Crystal record: Mn6AgZnC2 (P4/mmm)

This crystal was derived from Mn6AgZnN2 (P4/mmm; itself made from Mn3ZnN by substitution) by replacing N by C.

PBEsol: plane-wave DFT (VASP), gave the structure
PET-OMat-S: machine-learned potential, relaxed for itself
HSE03: hybrid DFT (VASP), at the PBEsol geometry

Computing times, on virtual CPUs of a shared server
Method | k-points | One run
PBEsol (VASP) | 8×8×4 | 2.8 min on 6 CPUs
HSE03 (VASP) | 4×4×2 | 21 min on 16 CPUs
PET-OMat-S | n/a | under 1 s on 1 CPU
One run is the wall time to compute the 10-atom cell from scratch, at fixed geometry with those k-points, plus any analysis of its bands, orbitals and charges, which differs between methods.

The density of states is a broadened average over interpolated bands, and can be 20% or more from the value at the Fermi level itself. The formation energy's elemental references include diamond-cubic C and antiferromagnetic fcc Mn. The spins were started parallel, and another order may lie lower.

The crystal is tetragonal, P4/mmm (No. 123), with a = 3.852 Å, c = 7.725 Å. Its sites are C 2h (1/2, 1/2, 0.251); Mn 4i (0, 1/2, 0.237), 1c (1/2, 1/2, 0), 1d (1/2, 1/2, 1/2); Zn 1a (0, 0, 0); Ag 1b (0, 0, 1/2).

Formation energy (eV/atom): PBEsol gives 0.037, PET-OMat-S gives −0.014
Spin moment per atom (μB): PBEsol gives 1.47, HSE03 gives 2.08
Volume per atom (Å³): PBEsol gives 11.46, PET-OMat-S gives 11.73
Bulk modulus (GPa): PET-OMat-S gives 107
Density of states within 0.4 eV of E_F (states/eV per atom): PBEsol gives 0.75

It has no band gap in PBEsol, and the states at the Fermi level are mainly Mn d.

At 0 K, PET-OMat-S finds no imaginary vibration in a supercell of 40 atoms. In PBEsol it is unstable against its elements.